Relaxed structures: GaGeTe

A uniaxial stress strained GaGeTe along [100]. Positive strain is tensile. The atoms and the rest of the lattice relaxed, so that the only stress is the imposed one.

GaGeTe (C2/m), relaxed in LDA (VASP):
{"group": "C2/m", "cell": {"a": 6.961, "b": 4.019, "c": 11.624, "beta": 101.47}, "sites": [["Ga", "4i", 0.2483, 0, 0.7458], ["Ge", "4i", 0.1781, 0, 0.5346], ["Te", "4i", 0.1184, 0.5, 0.8565]]}

GaGeTe (C2/m), relaxed in r2SCAN+rVV10+SOC (our DFT code):
{"group": "C2/m", "cell": {"a": 7.018, "b": 4.052, "c": 11.915, "beta": 101.29}, "sites": [["Ga", "4i", 0.247, 0, 0.7416], ["Ge", "4i", 0.178, 0, 0.5341], ["Te", "4i", 0.1162, 0.5, 0.8494]]}

GaGeTe (C2/m), +0.75% uniaxial strain along [100], relaxed in r2SCAN+rVV10 (our DFT code):
{"group": "C2/m", "cell": {"a": 7.069, "b": 4.044, "c": 11.903, "beta": 101.45}, "sites": [["Ga", "4i", 0.2464, 0, 0.7418], ["Ge", "4i", 0.1776, 0, 0.5339], ["Te", "4i", 0.1148, 0.5, 0.8493]]}

GaGeTe (C2/m), +0.75% uniaxial strain along [100], relaxed in rVV10 (our DFT code) (doubtful: it relaxed to a cell whose proportions differ from the given one's by over 8%):
{"group": "C2/m", "cell": {"a": 7.253, "b": 4.148, "c": 11.924, "beta": 101.69}, "sites": [["Ga", "4i", 0.2476, 0, 0.7467], ["Ge", "4i", 0.1775, 0, 0.5339], ["Te", "4i", 0.1164, 0.5, 0.8556]]}

GaGeTe (C2/m), +0.75% uniaxial strain along [100], relaxed in LDA (VASP):
{"group": "C2/m", "cell": {"a": 7.009, "b": 4.021, "c": 11.583, "beta": 101.63}, "sites": [["Ga", "4i", 0.2481, 0, 0.7463], ["Ge", "4i", 0.1777, 0, 0.534], ["Te", "4i", 0.1176, 0.5, 0.8567]]}

GaGeTe (C2/m), +1.5% uniaxial strain along [100], relaxed in r2SCAN+rVV10 (our DFT code):
{"group": "C2/m", "cell": {"a": 7.121, "b": 4.037, "c": 11.891, "beta": 101.6}, "sites": [["Ga", "4i", 0.2458, 0, 0.7421], ["Ge", "4i", 0.1772, 0, 0.5338], ["Te", "4i", 0.1133, 0.5, 0.8492]]}

GaGeTe (C2/m), +1.5% uniaxial strain along [100], relaxed in rVV10 (our DFT code) (doubtful: it relaxed to a cell whose proportions differ from the given one's by over 8%):
{"group": "C2/m", "cell": {"a": 7.307, "b": 4.141, "c": 11.912, "beta": 101.84}, "sites": [["Ga", "4i", 0.247, 0, 0.7469], ["Ge", "4i", 0.1771, 0, 0.5337], ["Te", "4i", 0.115, 0.5, 0.8556]]}

GaGeTe (C2/m), +1.5% uniaxial strain along [100], relaxed in LDA (VASP):
{"group": "C2/m", "cell": {"a": 7.062, "b": 4.014, "c": 11.572, "beta": 101.8}, "sites": [["Ga", "4i", 0.2476, 0, 0.7465], ["Ge", "4i", 0.1773, 0, 0.5339], ["Te", "4i", 0.1162, 0.5, 0.8566]]}

GaGeTe (C2/m), +2.25% uniaxial strain along [100], relaxed in r2SCAN+rVV10 (our DFT code):
{"group": "C2/m", "cell": {"a": 7.174, "b": 4.031, "c": 11.878, "beta": 101.74}, "sites": [["Ga", "4i", 0.2451, 0, 0.7423], ["Ge", "4i", 0.1769, 0, 0.5336], ["Te", "4i", 0.1119, 0.5, 0.8491]]}

GaGeTe (C2/m), +2.25% uniaxial strain along [100], relaxed in rVV10 (our DFT code) (doubtful: it relaxed to a cell whose proportions differ from the given one's by over 8%):
{"group": "C2/m", "cell": {"a": 7.361, "b": 4.134, "c": 11.899, "beta": 101.98}, "sites": [["Ga", "4i", 0.2463, 0, 0.7472], ["Ge", "4i", 0.1768, 0, 0.5336], ["Te", "4i", 0.1136, 0.5, 0.8555]]}

GaGeTe (C2/m), +2.25% uniaxial strain along [100], relaxed in LDA (VASP):
{"group": "C2/m", "cell": {"a": 7.114, "b": 4.007, "c": 11.557, "beta": 101.96}, "sites": [["Ga", "4i", 0.2471, 0, 0.7468], ["Ge", "4i", 0.1769, 0, 0.5337], ["Te", "4i", 0.1149, 0.5, 0.8566]]}

GaGeTe (C2/m), +2.25% uniaxial strain along [100], relaxed in BEEF-vdW (VASP):
{"group": "C2/m", "cell": {"a": 7.348, "b": 4.142, "c": 12.326, "beta": 101.78}, "sites": [["Ga", "4i", 0.2466, 0, 0.7391], ["Ge", "4i", 0.1769, 0, 0.5325], ["Te", "4i", 0.1134, 0.5, 0.8435]]}

GaGeTe (C2/m), +2.25% uniaxial strain along [100], relaxed in r2SCAN+rVV10+SOC (our DFT code):
{"group": "C2/m", "cell": {"a": 7.175, "b": 4.033, "c": 11.877, "beta": 101.74}, "sites": [["Ga", "4i", 0.2451, 0, 0.7423], ["Ge", "4i", 0.1769, 0, 0.5336], ["Te", "4i", 0.1119, 0.5, 0.8492]]}

GaGeTe (C2/m), +2.25% uniaxial strain along [100], other dimensions held, relaxed in r2SCAN+rVV10 (our DFT code):
{"group": "C2/m", "cell": {"a": 7.174, "b": 4.051, "c": 11.926, "beta": 101.54}, "sites": [["Ga", "4i", 0.2445, 0, 0.7413], ["Ge", "4i", 0.1769, 0, 0.5334], ["Te", "4i", 0.1111, 0.5, 0.8475]]}

GaGeTe (C2/m), +2.25% uniaxial strain along [100], other dimensions held, relaxed in rVV10 (our DFT code) (doubtful: it relaxed to a cell whose proportions differ from the given one's by over 8%):
{"group": "C2/m", "cell": {"a": 7.361, "b": 4.153, "c": 11.95, "beta": 101.77}, "sites": [["Ga", "4i", 0.2458, 0, 0.7464], ["Ge", "4i", 0.1768, 0, 0.5335], ["Te", "4i", 0.1129, 0.5, 0.8541]]}

GaGeTe (C2/m), +2.25% uniaxial strain along [100], other dimensions held, relaxed in LDA (VASP):
{"group": "C2/m", "cell": {"a": 7.114, "b": 4.018, "c": 11.645, "beta": 101.69}, "sites": [["Ga", "4i", 0.2461, 0, 0.7453], ["Ge", "4i", 0.1768, 0, 0.5336], ["Te", "4i", 0.1134, 0.5, 0.8542]]}
